Relaxed structures: RhCo

Films of RhCo with (010) faces were cut to different thicknesses. Each has the bulk's composition, and bare surfaces. The in-plane lattice was held at the bulk's, and all atoms relaxed.

The (010) surface of RhCo (Amm2), 3.7 Å film, spin-polarized, relaxed in PBEsol:
12
Lattice="10.7419 0 0 0 3.6763 0 0 0 14.8408" pbc="T T F"
Rh 7.068 1.838 6.331
Rh 9.063 0 6.414
Co 5.311 0 6.578
Rh 3.533 1.838 6.634
Co 0.109 1.838 6.687
Co 1.771 0 6.841
Co 7.142 0 8
Co 5.48 1.838 8.154
Rh 8.904 1.838 8.207
Co 10.682 0 8.263
Rh 3.692 0 8.427
Rh 1.697 1.838 8.51

The (010) surface of RhCo (Amm2), 5.5 Å film, spin-polarized, relaxed in PBEsol:
18
Lattice="10.7419 0 0 0 3.6763 0 0 0 16.6815" pbc="T T F"
Rh 9.027 0 6.492
Rh 3.666 1.838 6.472
Rh 7.072 1.838 6.523
Co 1.622 0 6.587
Co 5.434 0 6.645
Co 0.045 1.838 6.615
Co 0.021 0 8.341
Rh 3.596 0 8.341
Co 7.098 0 8.341
Rh 1.759 1.838 8.341
Co 5.396 1.838 8.341
Rh 8.963 1.838 8.341
Co 5.434 0 10.036
Co 1.622 0 10.094
Co 0.045 1.838 10.066
Rh 9.027 0 10.19
Rh 3.666 1.838 10.209
Rh 7.072 1.838 10.159

The (010) surface of RhCo (Amm2), 7.4 Å film, spin-polarized, relaxed in PBEsol:
24
Lattice="10.7419 0 0 0 3.6763 0 0 0 18.5223" pbc="T T F"
Rh 9.056 0 6.482
Rh 3.629 1.838 6.489
Rh 7.06 1.838 6.525
Co 1.649 0 6.624
Co 0.075 1.838 6.626
Co 5.401 0 6.654
Co 0.022 0 8.345
Rh 3.598 0 8.324
Co 7.109 0 8.276
Co 5.389 1.838 8.335
Rh 8.978 1.838 8.295
Rh 1.744 1.838 8.37
Co 1.738 0 10.247
Co 5.393 0 10.178
Rh 8.969 0 10.198
Co 0.018 1.838 10.187
Rh 3.607 1.838 10.227
Rh 7.115 1.838 10.152
Co 0.03 0 11.868
Co 7.02 0 11.899
Co 5.446 1.838 11.897
Rh 3.685 0 12.041
Rh 1.689 1.838 11.998
Rh 9 1.838 12.034
